Relaxed structures: BaTiO3

In BaTiO3, a fraction x of the Ba atoms was replaced by Sr. Every composition used one cell of 15 atoms with 3 of these sites, and the atoms and the lattice relaxed.

BaTiO3 (R3m), relaxed in PBE (GPAW):
{"group": "R3m", "cell": {"a": 5.739, "c": 7.081}, "sites": [["Ba", "3a", 0, 0, 0.9972], ["O", "9b", 0.0071, 0.5035, 0.0163], ["Ti", "3a", 0, 0, 0.4829]]}
